Relaxed structures: Co2B

In Co2B, one B atom in 8 was replaced by Al or P. All runs used one cell of 24 atoms, in which the atoms and the lattice relaxed.

Co2B (I4/mcm), spin-polarized, relaxed in r2SCAN+rVV10 (our DFT code):
{"group": "I4/mcm", "cell": {"a": 4.914, "c": 4.243}, "sites": [["B", "4a", 0, 0, 0.25], ["Co", "8h", 0.1684, 0.3316, 0.5]]}

Al substituting for B in Co2B (I4/mcm), 1 in 8, spin-polarized, relaxed in r2SCAN (our DFT code):
{"group": "I422", "cell": {"a": 7.077, "c": 8.621}, "sites": [["Al", "2b", 0, 0, 0.5], ["B", "2a", 0, 0, 0], ["B", "4c", 0, 0.5, 0], ["B", "4d", 0, 0.5, 0.25], ["B", "4e", 0, 0, 0.2409], ["Co", "16k", 0.0832, 0.2639, 0.3686], ["Co", "16k", 0.0835, 0.2483, 0.8762]]}

Al substituting for B in Co2B (I4/mcm), 1 in 8, spin-polarized, relaxed in PBEsol (VASP):
{"group": "I422", "cell": {"a": 7.046, "c": 8.46}, "sites": [["Al", "2b", 0, 0, 0.5], ["B", "2a", 0, 0, 0], ["B", "4c", 0, 0.5, 0], ["B", "4d", 0, 0.5, 0.25], ["B", "4e", 0, 0, 0.2394], ["Co", "16k", 0.0854, 0.2656, 0.3684], ["Co", "16k", 0.0856, 0.2478, 0.8766]]}

Al substituting for B in Co2B (I4/mcm), 1 in 8, spin-polarized, relaxed in LDA (our DFT code):
{"group": "I422", "cell": {"a": 6.987, "c": 8.343}, "sites": [["Al", "2b", 0, 0, 0.5], ["B", "2a", 0, 0, 0], ["B", "4c", 0, 0.5, 0], ["B", "4d", 0, 0.5, 0.25], ["B", "4e", 0, 0, 0.2387], ["Co", "16k", 0.0861, 0.2655, 0.3685], ["Co", "16k", 0.0866, 0.2479, 0.8766]]}

Al substituting for B in Co2B (I4/mcm), 1 in 8, spin-polarized, relaxed in r2SCAN+rVV10 (our DFT code):
{"group": "I422", "cell": {"a": 7.064, "c": 8.59}, "sites": [["Al", "2b", 0, 0, 0.5], ["B", "2a", 0, 0, 0], ["B", "4c", 0, 0.5, 0], ["B", "4d", 0, 0.5, 0.25], ["B", "4e", 0, 0, 0.2408], ["Co", "16k", 0.0836, 0.2637, 0.3686], ["Co", "16k", 0.0838, 0.2484, 0.8762]]}

P substituting for B in Co2B (I4/mcm), 1 in 8, spin-polarized, relaxed in r2SCAN (our DFT code):
{"group": "I422", "cell": {"a": 7.016, "c": 8.621}, "sites": [["B", "2a", 0, 0, 0], ["B", "4c", 0, 0.5, 0], ["B", "4d", 0, 0.5, 0.25], ["B", "4e", 0, 0, 0.2393], ["Co", "16k", 0.0812, 0.2496, 0.8761], ["Co", "16k", 0.0817, 0.2566, 0.3712], ["P", "2b", 0, 0, 0.5]]}

P substituting for B in Co2B (I4/mcm), 1 in 8, spin-polarized, relaxed in PBEsol (VASP):
{"group": "I422", "cell": {"a": 7.009, "c": 8.398}, "sites": [["B", "2a", 0, 0, 0], ["B", "4c", 0, 0.5, 0], ["B", "4d", 0, 0.5, 0.25], ["B", "4e", 0, 0, 0.2374], ["Co", "16k", 0.0844, 0.2492, 0.8761], ["Co", "16k", 0.0847, 0.2577, 0.3714], ["P", "2b", 0, 0, 0.5]]}

P substituting for B in Co2B (I4/mcm), 1 in 8, spin-polarized, relaxed in LDA (our DFT code):
{"group": "I422", "cell": {"a": 6.95, "c": 8.295}, "sites": [["B", "2a", 0, 0, 0], ["B", "4c", 0, 0.5, 0], ["B", "4d", 0, 0.5, 0.25], ["B", "4e", 0, 0, 0.2366], ["Co", "16k", 0.0849, 0.2494, 0.8761], ["Co", "16k", 0.0854, 0.2575, 0.3715], ["P", "2b", 0, 0, 0.5]]}

P substituting for B in Co2B (I4/mcm), 1 in 8, spin-polarized, relaxed in r2SCAN+rVV10 (our DFT code):
{"group": "I422", "cell": {"a": 7.006, "c": 8.583}, "sites": [["B", "2a", 0, 0, 0], ["B", "4c", 0, 0.5, 0], ["B", "4d", 0, 0.5, 0.25], ["B", "4e", 0, 0, 0.2394], ["Co", "16k", 0.0818, 0.2496, 0.8761], ["Co", "16k", 0.0822, 0.2566, 0.3712], ["P", "2b", 0, 0, 0.5]]}
